Relaxed structures: Au2CuSn3

Hydrostatic pressure was applied to Au2CuSn3. The atoms and the lattice relaxed at each pressure.

Au2CuSn3 (R-3c), at 1.5 GPa, relaxed in PBEsol:
{"group": "R-3c", "cell": {"a": 7.391, "c": 15.909}, "sites": [["Au", "12c", 0, 0, 0.1628], ["Cu", "6b", 0, 0, 0], ["Sn", "18e", 0, 0.3374, 0.25]]}

Au2CuSn3 (R-3c), at 3 GPa, relaxed in PBEsol:
{"group": "R-3c", "cell": {"a": 7.353, "c": 15.842}, "sites": [["Au", "12c", 0, 0, 0.1628], ["Cu", "6b", 0, 0, 0], ["Sn", "18e", 0, 0.3376, 0.25]]}

Au2CuSn3 (R-3c), at 4.5 GPa, relaxed in PBEsol:
{"group": "R-3c", "cell": {"a": 7.317, "c": 15.781}, "sites": [["Au", "12c", 0, 0, 0.1629], ["Cu", "6b", 0, 0, 0], ["Sn", "18e", 0, 0.3377, 0.25]]}
